Relaxed structures: TaSi

A uniaxial stress strained TaSi along [001]. Positive strain is tensile. The atoms and the rest of the lattice relaxed, so that the only stress is the imposed one.

TaSi (Pnma), relaxed in LDA (GPAW):
{"group": "Pnma", "cell": {"a": 6.329, "b": 3.798, "c": 4.918}, "sites": [["Si", "4c", 0.0435, 0.25, 0.6399], ["Ta", "4c", 0.1769, 0.25, 0.1296]]}

TaSi (Pnma), relaxed in r2SCAN+SOC (our DFT code):
{"group": "Pnma", "cell": {"a": 6.396, "b": 3.828, "c": 4.947}, "sites": [["Si", "4c", 0.0429, 0.25, 0.6378], ["Ta", "4c", 0.1771, 0.25, 0.1284]]}

TaSi (Pnma), relaxed in OFR2 (VASP):
{"group": "Pnma", "cell": {"a": 6.377, "b": 3.824, "c": 4.939}, "sites": [["Si", "4c", 0.0432, 0.25, 0.6385], ["Ta", "4c", 0.177, 0.25, 0.1288]]}

TaSi (Pnma), relaxed in HSEsol+SOC (our DFT code):
{"group": "Pnma", "cell": {"a": 6.363, "b": 3.796, "c": 4.923}, "sites": [["Si", "4c", 0.043, 0.25, 0.6382], ["Ta", "4c", 0.1773, 0.25, 0.1279]]}

TaSi (Pnma), relaxed in vdW-DF2 (SIESTA):
{"group": "Pnma", "cell": {"a": 6.523, "b": 3.966, "c": 5.022}, "sites": [["Si", "4c", 0.0443, 0.25, 0.6402], ["Ta", "4c", 0.1778, 0.25, 0.13]]}

TaSi (Pnma), -1% uniaxial strain along [001], relaxed in r2SCAN (our DFT code):
{"group": "Pnma", "cell": {"a": 6.42, "b": 3.838, "c": 4.902}, "sites": [["Si", "4c", 0.0423, 0.25, 0.6381], ["Ta", "4c", 0.1781, 0.25, 0.1287]]}

TaSi (Pnma), -1% uniaxial strain along [001], relaxed in PBEsol (our DFT code):
{"group": "Pnma", "cell": {"a": 6.376, "b": 3.841, "c": 4.894}, "sites": [["Si", "4c", 0.0428, 0.25, 0.6395], ["Ta", "4c", 0.1777, 0.25, 0.13]]}

TaSi (Pnma), -1% uniaxial strain along [001], relaxed in r2SCAN+SOC (our DFT code):
{"group": "Pnma", "cell": {"a": 6.412, "b": 3.843, "c": 4.897}, "sites": [["Si", "4c", 0.0424, 0.25, 0.6381], ["Ta", "4c", 0.178, 0.25, 0.1289]]}

TaSi (Pnma), -1% uniaxial strain along [001], relaxed in OFR2 (VASP):
{"group": "Pnma", "cell": {"a": 6.394, "b": 3.839, "c": 4.89}, "sites": [["Si", "4c", 0.0427, 0.25, 0.6388], ["Ta", "4c", 0.1779, 0.25, 0.1293]]}

TaSi (Pnma), -1% uniaxial strain along [001], relaxed in HSE06 (our DFT code):
{"group": "Pnma", "cell": {"a": 6.421, "b": 3.836, "c": 4.897}, "sites": [["Si", "4c", 0.0425, 0.25, 0.6381], ["Ta", "4c", 0.1783, 0.25, 0.1281]]}

TaSi (Pnma), -1% uniaxial strain along [001], relaxed in HSEsol+SOC (our DFT code):
{"group": "Pnma", "cell": {"a": 6.373, "b": 3.814, "c": 4.873}, "sites": [["Si", "4c", 0.0425, 0.25, 0.6385], ["Ta", "4c", 0.1781, 0.25, 0.1286]]}

TaSi (Pnma), -0.5% uniaxial strain along [001], relaxed in r2SCAN (our DFT code):
{"group": "Pnma", "cell": {"a": 6.412, "b": 3.831, "c": 4.927}, "sites": [["Si", "4c", 0.0426, 0.25, 0.638], ["Ta", "4c", 0.1776, 0.25, 0.1285]]}

TaSi (Pnma), -0.5% uniaxial strain along [001], relaxed in PBEsol (our DFT code):
{"group": "Pnma", "cell": {"a": 6.369, "b": 3.833, "c": 4.919}, "sites": [["Si", "4c", 0.043, 0.25, 0.6393], ["Ta", "4c", 0.1772, 0.25, 0.1297]]}

TaSi (Pnma), -0.5% uniaxial strain along [001], relaxed in r2SCAN+SOC (our DFT code):
{"group": "Pnma", "cell": {"a": 6.404, "b": 3.835, "c": 4.922}, "sites": [["Si", "4c", 0.0427, 0.25, 0.6379], ["Ta", "4c", 0.1775, 0.25, 0.1287]]}

TaSi (Pnma), -0.5% uniaxial strain along [001], relaxed in OFR2 (VASP):
{"group": "Pnma", "cell": {"a": 6.385, "b": 3.832, "c": 4.914}, "sites": [["Si", "4c", 0.043, 0.25, 0.6386], ["Ta", "4c", 0.1775, 0.25, 0.129]]}

TaSi (Pnma), -0.5% uniaxial strain along [001], relaxed in HSE06 (our DFT code):
{"group": "Pnma", "cell": {"a": 6.414, "b": 3.827, "c": 4.921}, "sites": [["Si", "4c", 0.0427, 0.25, 0.6379], ["Ta", "4c", 0.1779, 0.25, 0.1278]]}

TaSi (Pnma), -0.5% uniaxial strain along [001], relaxed in HSEsol+SOC (our DFT code):
{"group": "Pnma", "cell": {"a": 6.368, "b": 3.805, "c": 4.898}, "sites": [["Si", "4c", 0.0428, 0.25, 0.6383], ["Ta", "4c", 0.1777, 0.25, 0.1282]]}

TaSi (Pnma), +0.5% uniaxial strain along [001], relaxed in r2SCAN (our DFT code):
{"group": "Pnma", "cell": {"a": 6.397, "b": 3.815, "c": 4.976}, "sites": [["Si", "4c", 0.043, 0.25, 0.6378], ["Ta", "4c", 0.1768, 0.25, 0.128]]}

TaSi (Pnma), +0.5% uniaxial strain along [001], relaxed in PBEsol (our DFT code):
{"group": "Pnma", "cell": {"a": 6.355, "b": 3.817, "c": 4.968}, "sites": [["Si", "4c", 0.0435, 0.25, 0.6391], ["Ta", "4c", 0.1763, 0.25, 0.1292]]}

TaSi (Pnma), +0.5% uniaxial strain along [001], relaxed in r2SCAN+SOC (our DFT code):
{"group": "Pnma", "cell": {"a": 6.389, "b": 3.82, "c": 4.972}, "sites": [["Si", "4c", 0.0431, 0.25, 0.6377], ["Ta", "4c", 0.1767, 0.25, 0.1282]]}

TaSi (Pnma), +0.5% uniaxial strain along [001], relaxed in OFR2 (VASP):
{"group": "Pnma", "cell": {"a": 6.37, "b": 3.817, "c": 4.964}, "sites": [["Si", "4c", 0.0434, 0.25, 0.6384], ["Ta", "4c", 0.1765, 0.25, 0.1285]]}

TaSi (Pnma), +0.5% uniaxial strain along [001], relaxed in HSE06 (our DFT code):
{"group": "Pnma", "cell": {"a": 6.4, "b": 3.811, "c": 4.971}, "sites": [["Si", "4c", 0.0431, 0.25, 0.6377], ["Ta", "4c", 0.1771, 0.25, 0.1272]]}

TaSi (Pnma), +0.5% uniaxial strain along [001], relaxed in HSEsol+SOC (our DFT code):
{"group": "Pnma", "cell": {"a": 6.357, "b": 3.787, "c": 4.947}, "sites": [["Si", "4c", 0.0432, 0.25, 0.6381], ["Ta", "4c", 0.1769, 0.25, 0.1276]]}

TaSi (Pnma), +1% uniaxial strain along [001], relaxed in r2SCAN (our DFT code):
{"group": "Pnma", "cell": {"a": 6.39, "b": 3.807, "c": 5.001}, "sites": [["Si", "4c", 0.0432, 0.25, 0.6377], ["Ta", "4c", 0.1764, 0.25, 0.1278]]}

TaSi (Pnma), +1% uniaxial strain along [001], relaxed in PBEsol (our DFT code):
{"group": "Pnma", "cell": {"a": 6.348, "b": 3.809, "c": 4.993}, "sites": [["Si", "4c", 0.0437, 0.25, 0.6391], ["Ta", "4c", 0.1759, 0.25, 0.1289]]}

TaSi (Pnma), +1% uniaxial strain along [001], relaxed in LDA (GPAW):
{"group": "Pnma", "cell": {"a": 6.319, "b": 3.78, "c": 4.967}, "sites": [["Si", "4c", 0.0439, 0.25, 0.6397], ["Ta", "4c", 0.176, 0.25, 0.129]]}

TaSi (Pnma), +1% uniaxial strain along [001], relaxed in r2SCAN+SOC (our DFT code):
{"group": "Pnma", "cell": {"a": 6.382, "b": 3.812, "c": 4.996}, "sites": [["Si", "4c", 0.0433, 0.25, 0.6377], ["Ta", "4c", 0.1763, 0.25, 0.128]]}

TaSi (Pnma), +1% uniaxial strain along [001], relaxed in OFR2 (VASP):
{"group": "Pnma", "cell": {"a": 6.363, "b": 3.808, "c": 4.989}, "sites": [["Si", "4c", 0.0436, 0.25, 0.6384], ["Ta", "4c", 0.1761, 0.25, 0.1283]]}

TaSi (Pnma), +1% uniaxial strain along [001], relaxed in HSE06 (our DFT code):
{"group": "Pnma", "cell": {"a": 6.394, "b": 3.803, "c": 4.996}, "sites": [["Si", "4c", 0.0433, 0.25, 0.6376], ["Ta", "4c", 0.1767, 0.25, 0.1269]]}

TaSi (Pnma), +1% uniaxial strain along [001], relaxed in HSEsol+SOC (our DFT code):
{"group": "Pnma", "cell": {"a": 6.351, "b": 3.778, "c": 4.972}, "sites": [["Si", "4c", 0.0433, 0.25, 0.638], ["Ta", "4c", 0.1765, 0.25, 0.1273]]}

TaSi (Pnma), +1% uniaxial strain along [001], relaxed in vdW-DF2 (SIESTA):
{"group": "Pnma", "cell": {"a": 6.52, "b": 3.938, "c": 5.073}, "sites": [["Si", "4c", 0.0449, 0.25, 0.6401], ["Ta", "4c", 0.177, 0.25, 0.1294]]}

TaSi (Pnma), +1% uniaxial strain along [001], other dimensions held, relaxed in r2SCAN (our DFT code):
{"group": "Pnma", "cell": {"a": 6.403, "b": 3.824, "c": 5.001}, "sites": [["Si", "4c", 0.0432, 0.25, 0.6377], ["Ta", "4c", 0.1765, 0.25, 0.128]]}

TaSi (Pnma), +1% uniaxial strain along [001], other dimensions held, relaxed in PBEsol (our DFT code):
{"group": "Pnma", "cell": {"a": 6.362, "b": 3.825, "c": 4.993}, "sites": [["Si", "4c", 0.0436, 0.25, 0.6391], ["Ta", "4c", 0.1761, 0.25, 0.1292]]}

TaSi (Pnma), +1% uniaxial strain along [001], other dimensions held, relaxed in r2SCAN+SOC (our DFT code):
{"group": "Pnma", "cell": {"a": 6.396, "b": 3.828, "c": 4.996}, "sites": [["Si", "4c", 0.0432, 0.25, 0.6376], ["Ta", "4c", 0.1765, 0.25, 0.1282]]}

TaSi (Pnma), +1% uniaxial strain along [001], other dimensions held, relaxed in OFR2 (VASP):
{"group": "Pnma", "cell": {"a": 6.377, "b": 3.824, "c": 4.989}, "sites": [["Si", "4c", 0.0436, 0.25, 0.6384], ["Ta", "4c", 0.1763, 0.25, 0.1285]]}

TaSi (Pnma), +1% uniaxial strain along [001], other dimensions held, relaxed in HSE06 (our DFT code):
{"group": "Pnma", "cell": {"a": 6.407, "b": 3.82, "c": 4.996}, "sites": [["Si", "4c", 0.0432, 0.25, 0.6376], ["Ta", "4c", 0.1769, 0.25, 0.1271]]}

TaSi (Pnma), +1% uniaxial strain along [001], other dimensions held, relaxed in HSEsol+SOC (our DFT code):
{"group": "Pnma", "cell": {"a": 6.364, "b": 3.795, "c": 4.972}, "sites": [["Si", "4c", 0.0433, 0.25, 0.638], ["Ta", "4c", 0.1767, 0.25, 0.1275]]}
